Crystal record: HfPt5Al4 (P4/mmm)

HfPt5Al4 was modelled from HfIr5Al4 (P4/mmm) by replacing Ir by Pt.

Our DFT code relaxed the cell in r2SCAN, with our DFT code's soft PAW datasets, plane waves to 500 eV, Gaussian smearing of 0.1 eV. A copy was also relaxed with the hybrid HSE06 (our DFT code), PBEsol (our DFT code) and the machine-learned potential SevenNet-0.

Computing times, on virtual CPUs of a shared AMD EPYC server
Method | k-points | One run
r2SCAN (our DFT code) | 11×11×2 | 46 s on 1 CPU
r2SCAN (VASP) | 11×11×2 | not given
PBEsol (our DFT code) | 11×11×2 | 41 s on 1 CPU
r2SCAN+SOC (our DFT code) | 11×11×2 | 50 s on 2 CPUs
HISS (our DFT code) | 10×10×2 | 38 s on 6 CPUs
HSE06 (our DFT code) | 10×10×2 | 31 s on 6 CPUs
SevenNet-0 | n/a | under 1 s on 1 CPU
One run is the wall time to compute the 10-atom cell from scratch, at fixed geometry with those k-points, plus any analysis of its bands, orbitals and charges, which differs between methods.

HSE06 tends to make a metal's bands too wide and its moments too large, so a GGA is often nearer to measurement. The density of states is a broadened average over interpolated bands, and can be 20% or more from the value at the Fermi level itself.

The crystal is tetragonal (P4/mmm). Its primitive cell in POSCAR format:
HfPt5Al4
1.0
3.1352 0 0
0 3.1352 0
0 0 15.3683
Al Hf Pt
4 1 5
Direct
0 0 0.2147
0 0 0.7853
0 0 0.4056
0 0 0.5944
0 0 0
0.5 0.5 0.5
0.5 0.5 0.1237
0.5 0.5 0.8763
0.5 0.5 0.3141
0.5 0.5 0.6859

Property | r2SCAN | HSE06 | PBEsol | SevenNet-0
Formation energy (eV/atom) | −1.020 | −1.120 | −0.966 | −0.987
Volume per atom (Å³) | 15.11 | 15.11 | 14.97 | 15.37
Density of states at E_F (states/eV per atom) | 0.40 | 0.32 | 0.43 | n/a
Highest phonon at Γ (cm⁻¹) | n/a | n/a | 356 | 308

It has no band gap in r2SCAN, and the states at the Fermi level are mainly Hf d and Pt d. It has none in HISS or HSE06 either. VdW-DF2 in the program VASP disagrees on the volume per atom, giving 16.53 Å³.

At 0 K, PBEsol finds it unstable against strain.